Computed properties of Ca6AuAg (I4/mmm)

The starting structure is a calculated one from the Alexandria database (agm005798269).

How was it computed?
r2SCAN: meta-GGA DFT (our DFT code), gave the structure
HSE06: hybrid DFT (our DFT code), at the r2SCAN geometry
PBEsol: plane-wave DFT (our DFT code), relaxed for itself
PET-OMAD-S: machine-learned potential, relaxed for itself

Computing times, on virtual CPUs of a shared AMD EPYC server
Method | k-points | One run
r2SCAN (our DFT code) | 7×7×7 | 84 s on 1 CPU
r2SCAN (VASP) | 7×7×7 | not given
PBEsol (our DFT code) | 7×7×7 | 48 s on 1 CPU
r2SCAN+D3(BJ)-ATM (our DFT code) | 7×7×7 | 38 s on 1 CPU
HSE06 (our DFT code) | 7×7×7 | 42 s on 12 CPUs
PET-OMAD-S | n/a | under 1 s on 1 CPU
One run is the wall time to compute the 8-atom cell from scratch, at fixed geometry with those k-points, plus any analysis of its bands, orbitals and charges, which differs between methods.

HSE06 tends to make a metal's bands too wide and its moments too large, so a GGA is often nearer to measurement. The density of states is a broadened average over interpolated bands, and can be 20% or more from the value at the Fermi level itself.

Where are the atoms?
{"space_group": "I4/mmm (No. 139)", "abc_angstrom": [5.267, 5.267, 19.056], "angles": [90, 90, 90], "sites": [["Ca", "4e", 0, 0, 0.2493], ["Ca", "8g", 0, 0.5, 0.0914], ["Ag", "2a", 0, 0, 0], ["Au", "2b", 0, 0, 0.5]]}

What does the calculation predict?
Property | r2SCAN | HSE06 | PBEsol | PET-OMAD-S
Formation energy (eV/atom) | −0.286 | n/a | −0.274 | −0.270
Volume per atom (Å³) | 33.04 | n/a | 31.56 | 31.70
Bulk modulus (GPa) | n/a | n/a | 27 | 26
Density of states at E_F (states/eV per atom) | 0.89 | 0.78 | 0.91 | n/a
Shear modulus (GPa) | n/a | n/a | 14 | 14
Debye temperature from elasticity (K) | n/a | n/a | 204 | 207
Highest phonon at Γ (cm⁻¹) | n/a | n/a | 185 | 184

It has no band gap in r2SCAN. It has none in HSE06 either.

What is known of its stability?
At 0 K, PBEsol finds no imaginary vibration at the zone centre.